Relaxed structures: ZrTiNbN3

Films of ZrTiNbN3 with (11-20) faces were cut to different thicknesses. Each has the bulk's composition, and bare surfaces. The in-plane lattice was held at the bulk's, and all atoms relaxed.

The (11-20) surface of ZrTiNbN3 (P3m1), 4.6 Å film, relaxed in PBEsol:
18
Lattice="7.5983 0 0 0 5.3646 0 0 0 16.0972" pbc="T T F"
Zr 5.001 0.901 6.513
N 3.706 2.714 6.543
N 6.409 4.427 6.53
N 1.307 0.899 6.565
Nb 0.065 2.604 6.735
Ti 2.511 4.539 6.697
N 3.738 0.04 8.049
N 6.285 1.713 8.049
Ti 2.54 1.844 8.049
N 1.373 3.622 8.049
Zr 5.042 3.566 8.049
Nb 0.01 5.329 8.049
Nb 0.065 2.604 9.362
Ti 2.511 4.539 9.4
N 1.307 0.899 9.532
Zr 5.001 0.901 9.585
N 3.706 2.714 9.554
N 6.409 4.427 9.567

The (11-20) surface of ZrTiNbN3 (P3m1), 6.2 Å film, relaxed in PBEsol:
24
Lattice="7.5983 0 0 0 5.3646 0 0 0 17.6458" pbc="T T F"
Zr 5.05 0.891 6.48
N 6.406 4.468 6.537
N 1.295 0.874 6.563
N 3.703 2.687 6.551
Nb 0.071 2.608 6.759
Ti 2.465 4.542 6.764
Ti 2.53 1.815 7.923
N 3.736 0.045 7.995
N 6.293 1.723 7.998
Zr 5.037 3.577 7.985
Nb 0.028 5.347 8.028
N 1.376 3.611 8.057
N 1.376 0.929 9.588
Nb 0.028 2.664 9.618
N 6.293 4.405 9.648
Zr 5.037 0.895 9.661
N 3.736 2.728 9.651
Ti 2.53 4.497 9.723
Ti 2.465 1.859 10.882
Nb 0.071 5.29 10.887
N 3.703 0.005 11.094
N 6.406 1.786 11.109
N 1.295 3.556 11.082
Zr 5.05 3.573 11.166

The (11-20) surface of ZrTiNbN3 (P3m1), 7.7 Å film, relaxed in PBEsol:
30
Lattice="7.5983 0 0 0 5.3646 0 0 0 19.1944" pbc="T T F"
N 1.354 0.85 6.491
Zr 5.036 0.956 6.506
N 3.679 2.696 6.562
N 6.385 4.486 6.558
Nb 0.146 2.501 6.716
Ti 2.467 4.527 6.77
Nb 0.019 0.007 7.891
Zr 5.045 3.586 7.928
N 3.725 0.032 8.005
Ti 2.521 1.822 7.956
N 6.319 1.772 8.042
N 1.317 3.607 8.074
N 1.31 0.85 9.597
Zr 5.007 0.899 9.597
Nb 0.04 2.63 9.597
N 3.709 2.723 9.597
N 6.404 4.446 9.597
Ti 2.479 4.509 9.597
N 1.317 3.607 11.12
N 3.725 0.032 11.189
Ti 2.521 1.822 11.238
N 6.319 1.772 11.153
Nb 0.019 0.007 11.303
Zr 5.045 3.586 11.267
Ti 2.467 4.527 12.424
Nb 0.146 2.501 12.478
N 3.679 2.696 12.632
N 6.385 4.486 12.636
N 1.354 0.85 12.704
Zr 5.036 0.956 12.688

The (11-20) surface of ZrTiNbN3 (P3m1), 9.3 Å film, relaxed in PBEsol:
36
Lattice="7.5983 0 0 0 5.3646 0 0 0 20.743" pbc="T T F"
N 1.342 0.876 6.542
Zr 4.975 0.93 6.516
N 6.41 4.46 6.548
N 3.68 2.705 6.558
Nb 0.128 2.567 6.763
Ti 2.49 4.527 6.757
Zr 5.051 3.574 7.946
Nb 0.012 5.358 7.913
N 3.719 0.022 8.023
N 6.301 1.739 7.972
Ti 2.522 1.824 8.017
N 1.361 3.621 8.05
Nb 0.055 2.662 9.535
N 1.313 0.874 9.642
Zr 5.031 0.884 9.562
N 3.706 2.698 9.611
Ti 2.495 4.491 9.587
N 6.398 4.47 9.614
N 3.706 0.016 11.132
N 6.398 1.788 11.129
N 1.313 3.556 11.101
Ti 2.495 1.809 11.156
Zr 5.031 3.567 11.181
Nb 0.055 5.344 11.208
N 1.361 0.939 12.693
N 3.719 2.704 12.72
Ti 2.522 4.506 12.726
Zr 5.051 0.891 12.797
Nb 0.012 2.675 12.83
N 6.301 4.421 12.771
Ti 2.49 1.845 13.986
Nb 0.128 5.249 13.98
N 3.68 0.023 14.185
N 6.41 1.778 14.195
N 1.342 3.559 14.201
Zr 4.975 3.613 14.227
